Orthorhombic CuGe2As3 from first principles

The starting structure is a calculated one from the Alexandria database (agm002267409).

Method
r2SCAN: meta-GGA DFT (our DFT code), gave the structure
PBEsol: plane-wave DFT (our DFT code), relaxed for itself
PET-OMAD-S: machine-learned potential, relaxed for itself

Computing times, on virtual CPUs of a shared AMD EPYC server
Method | k-points | One run
r2SCAN (our DFT code) | 9×9×9 | 2.3 min on 1 CPU
r2SCAN (VASP) | 9×9×9 | not given
PBEsol (our DFT code) | 9×9×9 | 2 min on 1 CPU
r2SCAN-L (VASP) | 9×9×9 | not given
r2SCAN+SOC (our DFT code) | 9×9×9 | 2.1 min on 4 CPUs
HISS+SOC (our DFT code) | 9×9×9 | 10 min on 16 CPUs
HSE06 (our DFT code) | 9×9×9 | 1.8 min on 12 CPUs
PET-OMAD-S | n/a | under 1 s on 1 CPU
One run is the wall time to compute the 6-atom cell from scratch, at fixed geometry with those k-points, plus any analysis of its bands, orbitals and charges, which differs between methods.

The density of states is a broadened average over interpolated bands, and can be 20% or more from the value at the Fermi level itself.

Structure
{"space_group": "Imm2 (No. 44)", "abc_angstrom": [3.97, 11.834, 5.621], "angles": [90, 90, 90], "sites": [["Cu", "2a", 0, 0, 0.0011], ["Ge", "4d", 0, 0.3362, 0.0225], ["As", "2b", 0, 0.5, 0.2811], ["As", "4d", 0, 0.1598, 0.2544]]}

Properties
Property | r2SCAN | PBEsol | PET-OMAD-S
Formation energy (eV/atom) | −0.066 | −0.010 | −0.014
Volume per atom (Å³) | 22.01 | 21.86 | 21.84
Bulk modulus (GPa) | n/a | 72 | 68
Density of states at E_F (states/eV per atom) | 0.09 | 0.12 | n/a
Shear modulus (GPa) | n/a | 37 | 30
Debye temperature from elasticity (K) | n/a | 306 | 276
Highest phonon at Γ (cm⁻¹) | n/a | 272 | 272

It has no band gap in r2SCAN. It has none in HISS+SOC or HSE06 either.

Stability
At 0 K, PBEsol finds no imaginary vibration at the zone centre.